Relaxed structures: BaPbZr2O6

In BaPbZr2O6, one O atom in 18 (site 4 of 4) was replaced by H or S. All runs used one cell of 30 atoms, in which the atoms and the lattice relaxed.

H substituting for O (site 4 of 4) in BaPbZr2O6 (Cm), 1 in 18, relaxed in r2SCAN:
30
Lattice="-5.9265 0 -0.0086 0.0218 0 -8.3872 2.9632 -8.8514 0.0043" pbc="T T T"
O 1.475 -7.35 -6.617
O -1.489 -1.501 -6.621
O -1.45 -7.425 -6.416
O -4.414 -1.426 -6.421
Zr -2.989 -5.944 -6.326
Zr -0.026 -2.908 -6.322
Zr -2.88 0 -6.165
O -1.341 -4.51 -6.136
O -4.304 -4.342 -6.14
Pb -5.636 0 -4.333
O -2.763 -6.107 -4.217
Pb -0.377 -5.7 -4.198
Pb -3.34 -3.151 -4.203
O 0.2 -2.745 -4.213
O -2.334 0 -4.23
O -1.358 -4.494 -2.301
O -4.322 -4.357 -2.305
Zr -2.931 0 -2.295
Zr -3.002 -5.959 -2.113
Zr -0.039 -2.892 -2.108
O -1.429 -7.387 -1.961
O -4.392 -1.465 -1.966
O 1.479 -7.371 -1.841
O -1.484 -1.481 -1.845
Ba -0.05 -5.918 -0.029
O -2.876 -5.693 -0.023
O 0.087 -3.158 -0.019
Ba -3.014 -2.933 -0.033
Ba -5.891 0 -0.042
H -3.011 0 -0.027

H substituting for O (site 4 of 4) in BaPbZr2O6 (Cm), 1 in 18, relaxed in PBEsol:
30
Lattice="-5.8908 0 -0.0114 0.0176 0 -8.3306 2.9454 -8.7945 0.0057" pbc="T T T"
O 1.457 -7.304 -6.593
O -1.488 -1.491 -6.599
O -1.445 -7.378 -6.389
O -4.39 -1.416 -6.395
Zr -2.976 -5.904 -6.285
Zr -0.03 -2.891 -6.279
O -1.346 -4.48 -6.088
O -4.291 -4.315 -6.094
Zr -2.864 0 -6.129
Pb -5.596 0 -4.314
O -2.759 -6.097 -4.19
Pb -0.359 -5.681 -4.171
Pb -3.304 -3.114 -4.177
O 0.187 -2.698 -4.184
O -2.282 0 -4.202
O -1.363 -4.462 -2.29
O -4.309 -4.333 -2.296
Zr -2.907 0 -2.276
Zr -2.986 -5.919 -2.1
Zr -0.04 -2.875 -2.094
O -1.421 -7.341 -1.939
O -4.366 -1.453 -1.945
O 1.464 -7.325 -1.797
O -1.481 -1.469 -1.803
Ba -0.058 -5.885 -0.031
O -2.848 -5.638 -0.024
O 0.097 -3.157 -0.019
Ba -3.004 -2.909 -0.037
Ba -5.854 0 -0.045
H -3.003 0 -0.027

H substituting for O (site 4 of 4) in BaPbZr2O6 (Cm), 1 in 18, relaxed in r2SCAN+rVV10:
30
Lattice="-5.9057 0 -0.0106 0.0189 0 -8.3529 2.9529 -8.8281 0.0053" pbc="T T T"
O 1.463 -7.33 -6.594
O -1.49 -1.498 -6.599
O -1.449 -7.404 -6.401
O -4.402 -1.424 -6.406
Zr -2.982 -5.929 -6.298
Zr -0.029 -2.9 -6.293
O -1.344 -4.499 -6.1
O -4.297 -4.329 -6.105
Zr -2.877 0 -6.142
Pb -5.618 0 -4.307
O -2.757 -6.106 -4.201
Pb -0.357 -5.695 -4.183
Pb -3.31 -3.133 -4.189
O 0.196 -2.722 -4.196
O -2.302 0 -4.214
O -1.361 -4.482 -2.303
O -4.314 -4.346 -2.308
Zr -2.921 0 -2.287
Zr -2.992 -5.942 -2.108
Zr -0.04 -2.886 -2.102
O -4.38 -1.461 -1.955
O -1.427 -7.367 -1.95
O 1.469 -7.351 -1.825
O -1.484 -1.477 -1.831
Ba -0.05 -5.903 -0.03
O -2.867 -5.667 -0.024
O 0.086 -3.161 -0.019
Ba -3.003 -2.925 -0.035
Ba -5.871 0 -0.043
H -3.002 0 -0.028

S substituting for O (site 4 of 4) in BaPbZr2O6 (Cm), 1 in 18, relaxed in r2SCAN:
30
Lattice="-5.8931 0 0.0242 0.0683 0 -9.0582 2.9466 -8.7794 -0.0121" pbc="T T T"
Ba 0.069 -5.746 -8.794
Ba -2.878 -3.033 -8.782
Ba 0.05 0 -8.687
O -4.316 -4.379 -6.992
O -1.369 -4.4 -7.004
O 1.579 -7.3 -6.871
O -1.367 -1.479 -6.859
O -1.383 -7.288 -6.795
O -4.33 -1.491 -6.783
Zr -2.882 -5.852 -6.579
Zr 0.064 -2.927 -6.591
Zr -2.867 0 -6.548
O -2.729 -5.61 -4.581
O 0.217 -3.169 -4.593
O -2.736 0 -4.587
Pb -0.305 -5.726 -4.276
Pb -3.251 -3.053 -4.264
Pb -0.043 0 -4.142
O -1.45 -7.33 -2.718
O -4.397 -1.449 -2.706
O 1.592 -7.328 -2.593
O -1.354 -1.451 -2.581
Zr -2.906 0 -2.568
O -1.186 -4.572 -2.344
O -4.132 -4.207 -2.332
Zr -2.909 -5.864 -2.175
Zr 0.037 -2.915 -2.187
O -2.888 -5.935 -0.191
O 0.059 -2.845 -0.203
S -2.976 0 -0.115

S substituting for O (site 4 of 4) in BaPbZr2O6 (Cm), 1 in 18, relaxed in PBEsol:
30
Lattice="-5.8609 0 0.0244 0.0687 0 -8.9701 2.9305 -8.7338 -0.0122" pbc="T T T"
Ba 0.065 -5.724 -8.711
Ba -2.866 -3.01 -8.699
Ba 0.046 0 -8.601
O -1.365 -4.377 -6.955
O -4.295 -4.356 -6.943
O 1.569 -7.264 -6.825
O -1.361 -1.47 -6.812
O -1.375 -7.251 -6.737
O -4.305 -1.483 -6.725
Zr -2.866 -5.818 -6.533
Zr 0.064 -2.915 -6.545
Zr -2.851 0 -6.493
O -2.726 -5.566 -4.533
O 0.204 -3.168 -4.545
O -2.691 0 -4.542
Pb -0.287 -5.701 -4.243
Pb -3.217 -3.033 -4.231
Pb -0.048 0 -4.115
O -1.454 -7.297 -2.697
O -4.384 -1.437 -2.685
O 1.569 -7.276 -2.555
O -1.361 -1.458 -2.543
Zr -2.895 0 -2.535
O -1.159 -4.568 -2.293
O -4.089 -4.166 -2.281
Zr 0.04 -2.904 -2.157
Zr -2.89 -5.83 -2.144
O -2.865 -5.909 -0.159
O 0.065 -2.824 -0.171
S -2.967 0 -0.105
